Crystal record: CrTi2TaC4 (Cmmm)

The starting structure is that of TaC (Fm-3m), with 1/2 of the Ta replaced by Ti and 1/4 of the Ta replaced by Cr in one ordered arrangement.

GPAW relaxed the cell in PBE, with GPAW's PBE PAW data sets, plane waves to 550 eV, Gaussian smearing of 0.1 eV. A copy was also relaxed with the machine-learned potential MACE-MPA-0.

Computing times, on virtual CPUs of a shared server
Method | k-points | One run
PBE (GPAW) | 7×7×7 | 5.8 min on 8 CPUs
MACE-MPA-0 | n/a | under 1 s on 1 CPU
One run is the wall time to compute the 16-atom cell from scratch, at fixed geometry with those k-points, plus any analysis of its bands, orbitals and charges, which differs between methods.

The density of states is a broadened average over interpolated bands, and can be 20% or more from the value at the Fermi level itself. The formation energy's elemental references include diamond-cubic C. Bulk CrTi2TaC4 was computed with one antiparallel order, which can lower its symmetry. At its relaxed geometry under PBE, the parallel order ends about 45 meV per magnetic atom higher, and no other order was tried. The k-mesh alone can make changes of about 3% in the density of states, so its trend here is hardly resolved.

The crystal is orthorhombic (Cmmm). Its 16-atom cell in extended XYZ format, in Å:
16
Lattice="0 0 -6.0802 3.0728 -4.317 3.0401 -3.0728 -4.317 3.0401" pbc="T T T"
C 0 0 -4.614
C 1.536 -2.19 -3.04
C 0 0 -1.466
C 1.536 -6.444 3.04
C 0 -4.317 -1.574
C -1.536 -2.19 -3.04
C 0 -4.317 1.574
C -1.536 -6.444 3.04
Ti 0 -6.476 4.56
Ti 0 -2.159 -1.52
Ti 0 -2.159 1.52
Ti 0 -6.476 1.52
Cr -1.536 -4.317 3.04
Cr 1.536 -4.317 3.04
Ta -1.536 -4.317 0
Ta 1.536 -4.317 0

Property | Method and value
Formation energy (eV/atom) | PBE gives −0.597, MACE-MPA-0 gives −0.618
Volume per atom (Å³) | PBE gives 10.08, MACE-MPA-0 gives 9.90
Bulk modulus (GPa) | MACE-MPA-0 gives 288
Density of states within 0.4 eV of E_F (states/eV per atom) | PBE gives 0.31

It has no band gap in PBE, and the states at the Fermi level are mainly Cr d and Ti d.

At 0 K, MACE-MPA-0 finds no imaginary vibration at the zone centre.